Relaxed structures: BaZnF4

Films of BaZnF4 with (010) faces were cut to different thicknesses. Each has the bulk's composition, and bare surfaces. The in-plane lattice was held at the bulk's, and all atoms relaxed.

BaZnF4 (Cmc21), relaxed in r2SCAN+D3(BJ)-ATM:
{"group": "Cmc2_1", "cell": {"a": 4.209, "b": 14.423, "c": 5.797}, "sites": [["Ba", "4a", 0, 0.1457, 0.9637], ["F", "4a", 0, 0.0779, 0.5087], ["F", "4a", 0, 0.3008, 0.2041], ["F", "4a", 0, 0.3299, 0.7296], ["F", "4a", 0, 0.4723, 0.3225], ["Zn", "4a", 0, 0.4114, 0.9998]]}

The (010) surface of BaZnF4 (Cmc21), 7.3 Å film, relaxed in r2SCAN:
12
Lattice="5.8211 0 0 0 4.2128 0 0 0 18.807" pbc="T T F"
F 4.402 0 6.668
F 1.631 0 6.886
Ba 3.025 2.106 7.64
Zn 0.016 0 7.945
F 5.804 2.106 8.267
F 4.166 0 9.25
F 1.255 0 9.556
F 2.894 2.106 10.54
Zn 2.926 0 10.862
Ba 0.114 2.106 11.167
F 4.542 0 11.921
F 1.491 0 12.139

The (010) surface of BaZnF4 (Cmc21), 7.3 Å film, relaxed in PBEsol:
12
Lattice="5.8249 0 0 0 4.1721 0 0 0 18.807" pbc="T T F"
F 4.451 0 6.628
F 1.675 0 6.939
Ba 3.086 2.086 7.621
Zn 0.021 0 7.952
F 5.77 2.086 8.292
F 4.054 0 9.179
F 1.141 0 9.628
F 2.858 2.086 10.515
Zn 2.934 0 10.855
Ba 0.173 2.086 11.186
F 4.587 0 11.868
F 1.538 0 12.179

The (010) surface of BaZnF4 (Cmc21), 7.3 Å film, relaxed in r2SCAN+D3(BJ)-ATM:
12
Lattice="5.7969 0 0 0 4.2093 0 0 0 18.807" pbc="T T F"
F 4.373 0 6.673
F 1.621 0 6.876
Ba 3.003 2.105 7.647
Zn 0.015 0 7.945
F 5.787 2.105 8.269
F 4.166 0 9.261
F 1.268 0 9.546
F 2.889 2.105 10.538
Zn 2.913 0 10.862
Ba 0.104 2.105 11.16
F 4.519 0 11.931
F 1.475 0 12.134

The (010) surface of BaZnF4 (Cmc21), 14.6 Å film, relaxed in r2SCAN:
24
Lattice="5.8211 0 0 0 4.2128 0 0 0 26.0898" pbc="T T F"
F 4.533 0 6.642
F 1.702 0 7.056
Ba 3.141 2.106 7.578
Zn 0.041 0 8.056
F 5.807 2.106 8.297
F 4.048 0 9.175
F 1.056 0 9.796
F 2.835 2.106 10.533
Zn 2.876 0 10.758
Ba 0.144 2.106 11.503
F 4.428 0 11.958
F 1.655 0 12.308
F 4.565 2.106 13.782
F 1.518 2.106 14.132
Ba 3.055 0 14.586
Zn 5.786 2.106 15.332
F 5.746 0 15.556
F 3.966 2.106 16.293
F 1.137 2.106 16.915
F 2.897 0 17.792
Zn 2.952 2.106 18.033
Ba 0.23 0 18.512
F 4.612 2.106 19.033
F 1.622 2.106 19.448

The (010) surface of BaZnF4 (Cmc21), 14.6 Å film, relaxed in PBEsol:
24
Lattice="5.8249 0 0 0 4.1721 0 0 0 26.0898" pbc="T T F"
F 4.565 0 6.608
F 1.734 0 7.069
Ba 3.191 2.086 7.542
Zn 0.055 0 8.047
F 5.788 2.086 8.283
F 3.998 0 9.117
F 0.988 0 9.835
F 2.792 2.086 10.497
Zn 2.87 0 10.728
Ba 0.177 2.086 11.53
F 4.446 0 11.916
F 1.683 0 12.317
F 4.595 2.086 13.773
F 1.534 2.086 14.174
Ba 3.089 0 14.56
Zn 5.783 2.086 15.362
F 5.704 0 15.593
F 3.901 2.086 16.254
F 1.086 2.086 16.972
F 2.875 0 17.806
Zn 2.968 2.086 18.042
Ba 0.278 0 18.548
F 4.647 2.086 19.02
F 1.653 2.086 19.481

The (010) surface of BaZnF4 (Cmc21), 14.6 Å film, relaxed in r2SCAN+D3(BJ)-ATM:
24
Lattice="5.7969 0 0 0 4.2093 0 0 0 26.0898" pbc="T T F"
F 4.503 0 6.663
F 1.692 0 7.063
Ba 3.117 2.105 7.607
Zn 0.039 0 8.07
F 5.79 2.105 8.319
F 4.041 0 9.2
F 1.064 0 9.802
F 2.836 2.105 10.553
Zn 2.866 0 10.779
Ba 0.137 2.105 11.501
F 4.413 0 11.98
F 1.636 0 12.316
F 4.534 2.105 13.773
F 1.514 2.105 14.11
Ba 3.035 0 14.589
Zn 5.764 2.105 15.31
F 5.734 0 15.537
F 3.962 2.105 16.288
F 1.143 2.105 16.89
F 2.891 0 17.771
Zn 2.937 2.105 18.02
Ba 0.219 0 18.483
F 4.59 2.105 19.027
F 1.605 2.105 19.427

The (010) surface of BaZnF4 (Cmc21), 21.8 Å film, relaxed in r2SCAN:
36
Lattice="5.8211 0 0 0 4.2128 0 0 0 33.3725" pbc="T T F"
F 4.539 0 6.653
F 1.706 0 7.071
Ba 3.147 2.106 7.586
Zn 0.044 0 8.071
F 5.809 2.106 8.309
F 4.046 0 9.183
F 1.055 0 9.814
F 2.837 2.106 10.55
Zn 2.877 0 10.767
Ba 0.155 2.106 11.529
F 4.432 0 11.967
F 1.664 0 12.327
F 4.637 2.106 13.806
F 1.57 2.106 14.237
Ba 3.114 0 14.579
Zn 5.816 2.106 15.408
F 5.751 0 15.565
F 3.932 2.106 16.282
F 1.022 2.106 17.091
F 2.84 0 17.807
Zn 2.905 2.106 17.964
Ba 0.204 0 18.794
F 4.481 2.106 19.135
F 1.726 2.106 19.566
F 4.574 0 21.045
F 1.521 0 21.406
Ba 3.066 2.106 21.843
Zn 5.788 0 22.605
F 5.748 2.106 22.822
F 3.966 0 23.558
F 1.136 0 24.189
F 2.899 2.106 25.064
Zn 2.954 0 25.302
Ba 0.236 2.106 25.787
F 4.616 0 26.302
F 1.629 0 26.72

The (010) surface of BaZnF4 (Cmc21), 21.8 Å film, relaxed in PBEsol:
36
Lattice="5.8249 0 0 0 4.1721 0 0 0 33.3725" pbc="T T F"
F 4.562 0 6.606
F 1.729 0 7.069
Ba 3.188 2.086 7.537
Zn 0.051 0 8.048
F 5.783 2.086 8.282
F 3.992 0 9.114
F 0.985 0 9.836
F 2.791 2.086 10.502
Zn 2.867 0 10.726
Ba 0.183 2.086 11.536
F 4.443 0 11.915
F 1.684 0 12.321
F 4.681 2.086 13.784
F 1.605 2.086 14.267
Ba 3.163 0 14.531
Zn 0.01 2.086 15.425
F 5.728 0 15.564
F 3.898 2.086 16.232
F 0.985 2.086 17.141
F 2.816 0 17.809
Zn 2.923 2.086 17.948
Ba 0.251 0 18.842
F 4.517 2.086 19.106
F 1.769 2.086 19.588
F 4.597 0 21.052
F 1.531 0 21.458
Ba 3.095 2.086 21.836
Zn 5.779 0 22.647
F 5.704 2.086 22.871
F 3.898 0 23.537
F 1.079 0 24.258
F 2.87 2.086 25.091
Zn 2.963 0 25.324
Ba 0.275 2.086 25.836
F 4.642 0 26.303
F 1.65 0 26.766

The (010) surface of BaZnF4 (Cmc21), 21.8 Å film, relaxed in r2SCAN+D3(BJ)-ATM:
36
Lattice="5.7969 0 0 0 4.2093 0 0 0 33.3725" pbc="T T F"
F 4.511 0 6.699
F 1.697 0 7.103
Ba 3.124 2.105 7.642
Zn 0.043 0 8.109
F 5.795 2.105 8.355
F 4.042 0 9.233
F 1.065 0 9.844
F 2.839 2.105 10.592
Zn 2.869 0 10.813
Ba 0.149 2.105 11.55
F 4.417 0 12.011
F 1.645 0 12.359
F 4.6 2.105 13.818
F 1.561 2.105 14.231
Ba 3.09 0 14.604
Zn 5.79 2.105 15.404
F 5.737 0 15.571
F 3.924 2.105 16.293
F 1.025 2.105 17.079
F 2.839 0 17.802
Zn 2.891 2.105 17.969
Ba 0.191 0 18.768
F 4.459 2.105 19.142
F 1.701 2.105 19.554
F 4.543 0 21.014
F 1.519 0 21.361
Ba 3.047 2.105 21.823
Zn 5.767 0 22.559
F 5.737 2.105 22.78
F 3.963 0 23.529
F 1.144 0 24.139
F 2.897 2.105 25.017
Zn 2.942 0 25.263
Ba 0.225 2.105 25.731
F 4.595 0 26.27
F 1.612 0 26.673
